Relaxed structures: Pd3AgCu2

Films of Pd3AgCu2 with (10-10) faces were cut to different thicknesses. Each has the bulk's composition, and bare surfaces. The in-plane lattice was held at the bulk's, and all atoms relaxed.

The (10-10) surface of Pd3AgCu2 (P-3m1), 4.7 Å film, relaxed in r2SCAN:
12
Lattice="2.751 0 0 0 13.0323 0 0 0 16.9314" pbc="T T F"
Pd 0 8.842 6.589
Cu 0 2.008 6.851
Ag 1.376 6.506 7.177
Pd 1.376 12.957 7.293
Pd 0 4.225 7.999
Cu 0 10.898 8.046
Cu 1.376 2.134 8.885
Pd 1.376 8.808 8.933
Pd 0 0.075 9.638
Ag 0 6.527 9.755
Cu 1.376 11.024 10.08
Pd 1.376 4.19 10.342

The (10-10) surface of Pd3AgCu2 (P-3m1), 4.7 Å film, relaxed in PBEsol:
12
Lattice="2.7237 0 0 0 12.9879 0 0 0 16.9314" pbc="T T F"
Pd 0 8.784 6.611
Cu 0 2.009 6.855
Ag 1.362 6.472 7.198
Pd 1.362 12.919 7.308
Pd 0 4.211 8.007
Cu 0 10.857 8.034
Cu 1.362 2.131 8.897
Pd 1.362 8.776 8.925
Pd 0 0.068 9.623
Ag 0 6.516 9.733
Cu 1.362 10.979 10.076
Pd 1.362 4.204 10.32

The (10-10) surface of Pd3AgCu2 (P-3m1), 7.1 Å film, relaxed in r2SCAN:
18
Lattice="2.751 0 0 0 13.0323 0 0 0 19.2902" pbc="T T F"
Pd 0 8.868 6.581
Cu 0 1.968 6.885
Ag 1.376 6.503 7.099
Pd 1.376 12.911 7.297
Pd 0 4.212 7.993
Cu 0 10.892 8.141
Cu 1.376 2.105 8.919
Pd 1.376 8.831 8.915
Pd 0 0 9.645
Ag 0 6.516 9.645
Pd 1.376 4.201 10.375
Cu 1.376 10.927 10.371
Cu 0 2.141 11.15
Pd 0 8.821 11.297
Pd 1.376 0.121 11.993
Ag 1.376 6.53 12.191
Cu 0 11.064 12.405
Pd 0 4.165 12.709

The (10-10) surface of Pd3AgCu2 (P-3m1), 7.1 Å film, relaxed in PBEsol:
18
Lattice="2.7237 0 0 0 12.9879 0 0 0 19.2902" pbc="T T F"
Pd 0 8.818 6.612
Cu 0 1.98 6.88
Ag 1.362 6.476 7.135
Pd 1.362 12.883 7.321
Pd 0 4.204 8.011
Cu 0 10.855 8.143
Cu 1.362 2.102 8.921
Pd 1.362 8.794 8.921
Pd 0 0 9.645
Ag 0 6.494 9.645
Pd 1.362 4.194 10.369
Cu 1.362 10.886 10.369
Cu 0 2.133 11.147
Pd 0 8.784 11.279
Pd 1.362 0.104 11.969
Ag 1.362 6.512 12.156
Cu 0 11.008 12.411
Pd 0 4.17 12.678

The (10-10) surface of Pd3AgCu2 (P-3m1), 9.4 Å film, relaxed in r2SCAN:
24
Lattice="2.751 0 0 0 13.0323 0 0 0 21.649" pbc="T T F"
Pd 0 8.86 6.569
Cu 0 1.942 6.923
Ag 1.376 6.48 7.053
Pd 1.376 12.887 7.315
Pd 0 4.187 8.002
Cu 0 10.879 8.181
Pd 1.376 8.818 8.884
Cu 1.376 2.095 8.959
Ag 0 6.496 9.575
Pd 0 13.019 9.66
Pd 1.376 4.19 10.409
Cu 1.376 10.92 10.431
Cu 0 2.112 11.218
Pd 0 8.842 11.24
Pd 1.376 0.014 11.989
Ag 1.376 6.536 12.074
Cu 0 10.937 12.69
Pd 0 4.214 12.765
Cu 1.376 2.153 13.468
Pd 1.376 8.845 13.647
Pd 0 0.145 14.334
Ag 0 6.553 14.596
Cu 1.376 11.091 14.726
Pd 1.376 4.173 15.08

The (10-10) surface of Pd3AgCu2 (P-3m1), 9.4 Å film, relaxed in PBEsol:
24
Lattice="2.7237 0 0 0 12.9879 0 0 0 21.649" pbc="T T F"
Pd 0 8.812 6.608
Cu 0 1.955 6.93
Ag 1.362 6.457 7.102
Pd 1.362 12.862 7.348
Pd 0 4.184 8.029
Cu 0 10.845 8.187
Pd 1.362 8.785 8.901
Cu 1.362 2.095 8.97
Ag 0 6.479 9.591
Pd 0 12.976 9.671
Pd 1.362 4.187 10.411
Cu 1.362 10.879 10.433
Cu 0 2.109 11.216
Pd 0 8.8 11.238
Pd 1.362 0.012 11.978
Ag 1.362 6.509 12.058
Pd 0 4.203 12.748
Cu 0 10.893 12.679
Cu 1.362 2.143 13.462
Pd 1.362 8.804 13.62
Pd 0 0.126 14.301
Ag 0 6.531 14.547
Cu 1.362 11.033 14.719
Pd 1.362 4.176 15.041
